Relaxed structures: PdSn2

A uniaxial stress strained PdSn2 along [001]. Positive strain is tensile. The atoms and the rest of the lattice relaxed, so that the only stress is the imposed one.

PdSn2 (Fm-3m), relaxed in MS0 (VASP):
{"group": "Fm-3m", "cell": {"a": 6.423}, "sites": [["Pd", "4a", 0, 0, 0], ["Sn", "8c", 0.25, 0.25, 0.25]]}

PdSn2 (Fm-3m), relaxed in revTPSS (VASP):
{"group": "Fm-3m", "cell": {"a": 6.447}, "sites": [["Pd", "4a", 0, 0, 0], ["Sn", "8c", 0.25, 0.25, 0.25]]}

PdSn2 (Fm-3m), -3% uniaxial strain along [001], relaxed in r2SCAN (our DFT code):
{"group": "I4/mmm", "cell": {"a": 4.639, "c": 6.284}, "sites": [["Pd", "2a", 0, 0, 0], ["Sn", "4d", 0, 0.5, 0.25]]}

PdSn2 (Fm-3m), -3% uniaxial strain along [001], relaxed in PBEsol (our DFT code):
{"group": "I4/mmm", "cell": {"a": 4.613, "c": 6.25}, "sites": [["Pd", "2a", 0, 0, 0], ["Sn", "4d", 0, 0.5, 0.25]]}

PdSn2 (Fm-3m), -3% uniaxial strain along [001], relaxed in MS0 (VASP):
{"group": "I4/mmm", "cell": {"a": 4.596, "c": 6.231}, "sites": [["Pd", "2a", 0, 0, 0], ["Sn", "4d", 0, 0.5, 0.25]]}

PdSn2 (Fm-3m), -3% uniaxial strain along [001], relaxed in revTPSS (VASP):
{"group": "I4/mmm", "cell": {"a": 4.615, "c": 6.253}, "sites": [["Pd", "2a", 0, 0, 0], ["Sn", "4d", 0, 0.5, 0.25]]}

PdSn2 (Fm-3m), -3% uniaxial strain along [001], relaxed in HSE06 (our DFT code):
{"group": "I4/mmm", "cell": {"a": 4.631, "c": 6.285}, "sites": [["Pd", "2a", 0, 0, 0], ["Sn", "4d", 0, 0.5, 0.25]]}

PdSn2 (Fm-3m), -1.5% uniaxial strain along [001], relaxed in r2SCAN (our DFT code):
{"group": "I4/mmm", "cell": {"a": 4.609, "c": 6.381}, "sites": [["Pd", "2a", 0, 0, 0], ["Sn", "4d", 0, 0.5, 0.25]]}

PdSn2 (Fm-3m), -1.5% uniaxial strain along [001], relaxed in PBEsol (our DFT code):
{"group": "I4/mmm", "cell": {"a": 4.585, "c": 6.347}, "sites": [["Pd", "2a", 0, 0, 0], ["Sn", "4d", 0, 0.5, 0.25]]}

PdSn2 (Fm-3m), -1.5% uniaxial strain along [001], relaxed in MS0 (VASP):
{"group": "I4/mmm", "cell": {"a": 4.567, "c": 6.327}, "sites": [["Pd", "2a", 0, 0, 0], ["Sn", "4d", 0, 0.5, 0.25]]}

PdSn2 (Fm-3m), -1.5% uniaxial strain along [001], relaxed in revTPSS (VASP):
{"group": "I4/mmm", "cell": {"a": 4.587, "c": 6.35}, "sites": [["Pd", "2a", 0, 0, 0], ["Sn", "4d", 0, 0.5, 0.25]]}

PdSn2 (Fm-3m), -1.5% uniaxial strain along [001], relaxed in HSE06 (our DFT code):
{"group": "I4/mmm", "cell": {"a": 4.609, "c": 6.383}, "sites": [["Pd", "2a", 0, 0, 0], ["Sn", "4d", 0, 0.5, 0.25]]}

PdSn2 (Fm-3m), +1.5% uniaxial strain along [001], relaxed in r2SCAN (our DFT code):
{"group": "I4/mmm", "cell": {"a": 4.555, "c": 6.575}, "sites": [["Pd", "2a", 0, 0, 0], ["Sn", "4d", 0, 0.5, 0.25]]}

PdSn2 (Fm-3m), +1.5% uniaxial strain along [001], relaxed in PBEsol (our DFT code):
{"group": "I4/mmm", "cell": {"a": 4.53, "c": 6.54}, "sites": [["Pd", "2a", 0, 0, 0], ["Sn", "4d", 0, 0.5, 0.25]]}

PdSn2 (Fm-3m), +1.5% uniaxial strain along [001], relaxed in MS0 (VASP):
{"group": "I4/mmm", "cell": {"a": 4.519, "c": 6.52}, "sites": [["Pd", "2a", 0, 0, 0], ["Sn", "4d", 0, 0.5, 0.25]]}

PdSn2 (Fm-3m), +1.5% uniaxial strain along [001], relaxed in revTPSS (VASP):
{"group": "I4/mmm", "cell": {"a": 4.532, "c": 6.543}, "sites": [["Pd", "2a", 0, 0, 0], ["Sn", "4d", 0, 0.5, 0.25]]}

PdSn2 (Fm-3m), +1.5% uniaxial strain along [001], relaxed in HSE06 (our DFT code) (doubtful: the k-mesh, or the interpolation on it, may be too coarse):
{"group": "I4/mmm", "cell": {"a": 4.549, "c": 6.577}, "sites": [["Pd", "2a", 0, 0, 0], ["Sn", "4d", 0, 0.5, 0.25]]}

PdSn2 (Fm-3m), +3% uniaxial strain along [001], relaxed in r2SCAN (our DFT code):
{"group": "I4/mmm", "cell": {"a": 4.532, "c": 6.673}, "sites": [["Pd", "2a", 0, 0, 0], ["Sn", "4d", 0, 0.5, 0.25]]}

PdSn2 (Fm-3m), +3% uniaxial strain along [001], relaxed in PBEsol (our DFT code):
{"group": "I4/mmm", "cell": {"a": 4.507, "c": 6.637}, "sites": [["Pd", "2a", 0, 0, 0], ["Sn", "4d", 0, 0.5, 0.25]]}

PdSn2 (Fm-3m), +3% uniaxial strain along [001], relaxed in LDA (VASP):
{"group": "I4/mmm", "cell": {"a": 4.473, "c": 6.585}, "sites": [["Pd", "2a", 0, 0, 0], ["Sn", "4d", 0, 0.5, 0.25]]}

PdSn2 (Fm-3m), +3% uniaxial strain along [001], relaxed in MS0 (VASP):
{"group": "I4/mmm", "cell": {"a": 4.497, "c": 6.616}, "sites": [["Pd", "2a", 0, 0, 0], ["Sn", "4d", 0, 0.5, 0.25]]}

PdSn2 (Fm-3m), +3% uniaxial strain along [001], relaxed in revTPSS (VASP):
{"group": "I4/mmm", "cell": {"a": 4.507, "c": 6.64}, "sites": [["Pd", "2a", 0, 0, 0], ["Sn", "4d", 0, 0.5, 0.25]]}

PdSn2 (Fm-3m), +3% uniaxial strain along [001], relaxed in HSE06 (our DFT code) (doubtful: the k-mesh, or the interpolation on it, may be too coarse):
{"group": "I4/mmm", "cell": {"a": 4.52, "c": 6.674}, "sites": [["Pd", "2a", 0, 0, 0], ["Sn", "4d", 0, 0.5, 0.25]]}

PdSn2 (Fm-3m), +3% uniaxial strain along [001], other dimensions held, relaxed in r2SCAN (our DFT code):
{"group": "I4/mmm", "cell": {"a": 4.581, "c": 6.673}, "sites": [["Pd", "2a", 0, 0, 0], ["Sn", "4d", 0, 0.5, 0.25]]}

PdSn2 (Fm-3m), +3% uniaxial strain along [001], other dimensions held, relaxed in PBEsol (our DFT code):
{"group": "I4/mmm", "cell": {"a": 4.556, "c": 6.637}, "sites": [["Pd", "2a", 0, 0, 0], ["Sn", "4d", 0, 0.5, 0.25]]}

PdSn2 (Fm-3m), +3% uniaxial strain along [001], other dimensions held, relaxed in MS0 (VASP):
{"group": "I4/mmm", "cell": {"a": 4.542, "c": 6.616}, "sites": [["Pd", "2a", 0, 0, 0], ["Sn", "4d", 0, 0.5, 0.25]]}

PdSn2 (Fm-3m), +3% uniaxial strain along [001], other dimensions held, relaxed in revTPSS (VASP):
{"group": "I4/mmm", "cell": {"a": 4.558, "c": 6.64}, "sites": [["Pd", "2a", 0, 0, 0], ["Sn", "4d", 0, 0.5, 0.25]]}

PdSn2 (Fm-3m), +3% uniaxial strain along [001], other dimensions held, relaxed in HSE06 (our DFT code):
{"group": "I4/mmm", "cell": {"a": 4.582, "c": 6.674}, "sites": [["Pd", "2a", 0, 0, 0], ["Sn", "4d", 0, 0.5, 0.25]]}
